Crystal record: Gd2Ru2Al (Cmce)

The starting structure is that of Ce2Ru2Al (Cmce), with Ce replaced by Gd.

VASP relaxed the atoms and the lattice in PBE+U, with PBE PAW potentials (Al, Ru_pv, Gd), a 520 eV cutoff, Gaussian smearing of 0.1 eV, U = 6 eV on Gd f and 5×5×4 k-points along the computed cell's own vectors. The spins are collinear and spin–orbit coupling is left out, so no moment has an orbital part. An atom's moment is the part within a sphere round it, so the atoms' moments needn't add up to the cell's. In a test, a search of spin orders like the one below ended with antiparallel spins for three in four known antiferromagnets, and with parallel ones for seven in eight ferromagnets.

Computing times, on virtual CPUs of a shared server
Method | k-points | Work | Runs | Total CPU time
PBE+U (VASP) | 5×5×4 | 1 cell of 10 atoms, relaxed | 6 | 12 h
A total includes any relaxation, mostly from another method's geometry, and further runs for band edges, spin states, other properties or references, whose cells and meshes can differ.

The PBE+U formation energy is against the pure elements, each relaxed by the same method, and has no fitted corrections. In a test on known compounds, such values lay typically 0.05 eV per atom from measured enthalpies, and over 0.18 in one case of ten. It doesn't show whether the crystal is stable against other compounds.

The crystal is orthorhombic (Cmce). Its 10-atom cell in extended XYZ format, in Å:
10
Lattice="2.9793 -4.898 0 2.9793 4.898 0 0 0 7.0975" pbc="T T T"
Al 2.979 0 3.549
Al 0 0 0
Ru 1.49 -0.97 5.323
Ru 1.49 0.97 1.774
Ru 4.469 0.97 1.774
Ru 4.469 -0.97 5.323
Gd 2.979 -3.328 4.198
Gd 2.979 3.328 2.9
Gd 2.979 -1.57 0.649
Gd 2.979 1.57 6.448

Spin moments in μB, in the same order of atoms:
PBE+U: 0.00 0.00 −0.21 −0.21 −0.21 −0.21 6.94 6.94 6.94 6.94

Property | Method and value
Net spin moment of the 10-atom cell | PBE+U gives 28.35 μB
Formation energy | PBE+U gives −0.404 eV/atom
Volume | PBE+U gives 20.71 Å³ per atom

In PBE+U the state given has parallel spins, and no gap or one of under 0.1 eV. Its spins started with sizes of 7 μB on Gd. The crystal was first relaxed from a start with parallel spins, and two other patterns of signs were then tried at that geometry. The first state is the one given. The nearest other had antiparallel spins that cancel, and lay 5 meV per atom of Gd above it. So small a difference leaves the true order open. The relaxation kept the symmetry of the atoms and their starting spins. Any distortions of under 0.02 Å were then averaged out.